Relaxed structures: PbHfO3

In PbHfO3, every Hf atom was replaced by Zr, Nb or Sn. Each began in the structure of PbHfO3, and the atoms and the lattice relaxed within its symmetry.

PbHfO3 (Pm-3m), unstable to distortion according to a learned potential, relaxed in PBE (Quantum ESPRESSO):
{"group": "Pm-3m", "cell": {"a": 4.159}, "sites": [["Hf", "1b", 0.5, 0.5, 0.5], ["O", "3c", 0, 0.5, 0.5], ["Pb", "1a", 0, 0, 0]]}
